AuTaS3 (Cmcm)

AuTaS3 was derived from AgTaS3 (Cmc21) by replacing Ag by Au.

Method
We optimised the atoms and lattice with plane-wave r2SCAN in VASP, keeping the symmetry. For comparison we relaxed it with PBEsol (VASP) and the machine-learned potential MACE-MPA-0.

Computing times, on virtual CPUs of a shared Intel Xeon server
Method | k-points | One run
r2SCAN (VASP) | 9×9×4 | 3 min on 4 CPUs
PBEsol (VASP) | 9×9×4 | 2.2 min on 2 CPUs
OFR2 (VASP) | 9×9×4 | 89 s on 4 CPUs
MACE-MPA-0 | n/a | under 1 s on 1 CPU
One run is the wall time to compute the 10-atom cell from scratch, at fixed geometry with those k-points, plus any analysis of its bands, orbitals and charges, which differs between methods.

The formation energy's elemental references include the S8 molecule. The density of states is a broadened average over interpolated bands, and can be 20% or more from the value at the Fermi level itself.

Structure
{"space_group": "Cmcm (No. 63)", "abc_angstrom": [3.394, 14.357, 7.634], "angles": [90, 90, 90], "sites": [["S", "4c", 0, 0.0973, 0.25], ["S", "8f", 0, 0.3235, 0.0728], ["Au", "4a", 0, 0, 0], ["Ta", "4c", 0, 0.7348, 0.25]]}

Stability
At 0 K, MACE-MPA-0 finds no imaginary vibration in a supercell of 40 atoms.

Properties
Property | Method and value
Formation energy (eV/atom) | r2SCAN gives −0.736, PBEsol gives −0.690, MACE-MPA-0 gives −0.529
Volume per atom (Å³) | r2SCAN gives 18.60, PBEsol gives 17.89, MACE-MPA-0 gives 18.96
Bulk modulus (GPa) | MACE-MPA-0 gives 84
Density of states within 0.4 eV of E_F (states/eV per atom) | r2SCAN gives 0.05, PBEsol gives 0.07

It has no band gap in r2SCAN, and the states at the Fermi level are mainly Ta d and S p.